Relaxed structures: Sc2RuPd

In Sc2RuPd, every Pd atom was replaced by Pt or Au. Each began in the structure of Sc2RuPd, and the atoms and the lattice relaxed within its symmetry.

Sc2RuPd (Fm-3m), relaxed in optB86b-vdW (VASP):
{"group": "Fm-3m", "cell": {"a": 6.448}, "sites": [["Pd", "4a", 0, 0, 0], ["Ru", "4b", 0, 0, 0.5], ["Sc", "8c", 0.25, 0.25, 0.25]]}

Sc2RuPd (Fm-3m), relaxed in OFR2 (VASP):
{"group": "Fm-3m", "cell": {"a": 6.438}, "sites": [["Pd", "4a", 0, 0, 0], ["Ru", "4b", 0, 0, 0.5], ["Sc", "8c", 0.25, 0.25, 0.25]]}

Sc2RuPd (Fm-3m), relaxed in LAK (VASP):
{"group": "Fm-3m", "cell": {"a": 6.578}, "sites": [["Pd", "4a", 0, 0, 0], ["Ru", "4b", 0, 0, 0.5], ["Sc", "8c", 0.25, 0.25, 0.25]]}

Sc2RuPd (Fm-3m), relaxed in HSE06 (VASP):
{"group": "Fm-3m", "cell": {"a": 6.469}, "sites": [["Pd", "4a", 0, 0, 0], ["Ru", "4b", 0, 0, 0.5], ["Sc", "8c", 0.25, 0.25, 0.25]]}

Sc2RuPd (Fm-3m), relaxed in vdW-DF-C09 (SIESTA):
{"group": "Fm-3m", "cell": {"a": 6.415}, "sites": [["Pd", "4a", 0, 0, 0], ["Ru", "4b", 0, 0, 0.5], ["Sc", "8c", 0.25, 0.25, 0.25]]}

Sc2RuPt (Fm-3m), relaxed in OFR2 (VASP):
{"group": "Fm-3m", "cell": {"a": 6.427}, "sites": [["Pt", "4a", 0, 0, 0], ["Ru", "4b", 0, 0, 0.5], ["Sc", "8c", 0.25, 0.25, 0.25]]}

Sc2RuPt (Fm-3m), relaxed in LAK (VASP):
{"group": "Fm-3m", "cell": {"a": 6.541}, "sites": [["Pt", "4a", 0, 0, 0], ["Ru", "4b", 0, 0, 0.5], ["Sc", "8c", 0.25, 0.25, 0.25]]}

Sc2RuPt (Fm-3m), relaxed in HSE06 (VASP):
{"group": "Fm-3m", "cell": {"a": 6.452}, "sites": [["Pt", "4a", 0, 0, 0], ["Ru", "4b", 0, 0, 0.5], ["Sc", "8c", 0.25, 0.25, 0.25]]}

Sc2RuPt (Fm-3m), relaxed in vdW-DF-C09 (SIESTA):
{"group": "Fm-3m", "cell": {"a": 6.407}, "sites": [["Pt", "4a", 0, 0, 0], ["Ru", "4b", 0, 0, 0.5], ["Sc", "8c", 0.25, 0.25, 0.25]]}

Sc2RuAu (Fm-3m), relaxed in r2SCAN (VASP):
{"group": "Fm-3m", "cell": {"a": 6.574}, "sites": [["Au", "4a", 0, 0, 0], ["Ru", "4b", 0, 0, 0.5], ["Sc", "8c", 0.25, 0.25, 0.25]]}

Sc2RuAu (Fm-3m), relaxed in PBEsol (GPAW):
{"group": "Fm-3m", "cell": {"a": 6.516}, "sites": [["Au", "4a", 0, 0, 0], ["Ru", "4b", 0, 0, 0.5], ["Sc", "8c", 0.25, 0.25, 0.25]]}

Sc2RuAu (Fm-3m), relaxed in optB86b-vdW (VASP):
{"group": "Fm-3m", "cell": {"a": 6.549}, "sites": [["Au", "4a", 0, 0, 0], ["Ru", "4b", 0, 0, 0.5], ["Sc", "8c", 0.25, 0.25, 0.25]]}

Sc2RuAu (Fm-3m), relaxed in OFR2 (VASP):
{"group": "Fm-3m", "cell": {"a": 6.534}, "sites": [["Au", "4a", 0, 0, 0], ["Ru", "4b", 0, 0, 0.5], ["Sc", "8c", 0.25, 0.25, 0.25]]}

Sc2RuAu (Fm-3m), relaxed in LAK (VASP):
{"group": "Fm-3m", "cell": {"a": 6.661}, "sites": [["Au", "4a", 0, 0, 0], ["Ru", "4b", 0, 0, 0.5], ["Sc", "8c", 0.25, 0.25, 0.25]]}

Sc2RuAu (Fm-3m), relaxed in HSE06 (VASP):
{"group": "Fm-3m", "cell": {"a": 6.571}, "sites": [["Au", "4a", 0, 0, 0], ["Ru", "4b", 0, 0, 0.5], ["Sc", "8c", 0.25, 0.25, 0.25]]}

Sc2RuAu (Fm-3m), relaxed in vdW-DF-C09 (SIESTA):
{"group": "Fm-3m", "cell": {"a": 6.5}, "sites": [["Au", "4a", 0, 0, 0], ["Ru", "4b", 0, 0, 0.5], ["Sc", "8c", 0.25, 0.25, 0.25]]}

Sc2RuAu (Fm-3m), held on the lattice of Sc2RuPd, relaxed in r2SCAN (VASP):
{"group": "Fm-3m", "cell": {"a": 6.476}, "sites": [["Au", "4a", 0, 0, 0], ["Ru", "4b", 0, 0, 0.5], ["Sc", "8c", 0.25, 0.25, 0.25]]}

Sc2RuAu (Fm-3m), held on the lattice of Sc2RuPd, relaxed in PBEsol (GPAW):
{"group": "Fm-3m", "cell": {"a": 6.413}, "sites": [["Au", "4a", 0, 0, 0], ["Ru", "4b", 0, 0, 0.5], ["Sc", "8c", 0.25, 0.25, 0.25]]}

Sc2RuAu (Fm-3m), held on the lattice of Sc2RuPd, relaxed in OFR2 (VASP):
{"group": "Fm-3m", "cell": {"a": 6.438}, "sites": [["Au", "4a", 0, 0, 0], ["Ru", "4b", 0, 0, 0.5], ["Sc", "8c", 0.25, 0.25, 0.25]]}

Sc2RuAu (Fm-3m), held on the lattice of Sc2RuPd, relaxed in LAK (VASP):
{"group": "Fm-3m", "cell": {"a": 6.578}, "sites": [["Au", "4a", 0, 0, 0], ["Ru", "4b", 0, 0, 0.5], ["Sc", "8c", 0.25, 0.25, 0.25]]}

Sc2RuAu (Fm-3m), held on the lattice of Sc2RuPd, relaxed in HSE06 (VASP):
{"group": "Fm-3m", "cell": {"a": 6.469}, "sites": [["Au", "4a", 0, 0, 0], ["Ru", "4b", 0, 0, 0.5], ["Sc", "8c", 0.25, 0.25, 0.25]]}

Sc2RuAu (Fm-3m), held on the lattice of Sc2RuPd, relaxed in vdW-DF-C09 (SIESTA):
{"group": "Fm-3m", "cell": {"a": 6.415}, "sites": [["Au", "4a", 0, 0, 0], ["Ru", "4b", 0, 0, 0.5], ["Sc", "8c", 0.25, 0.25, 0.25]]}
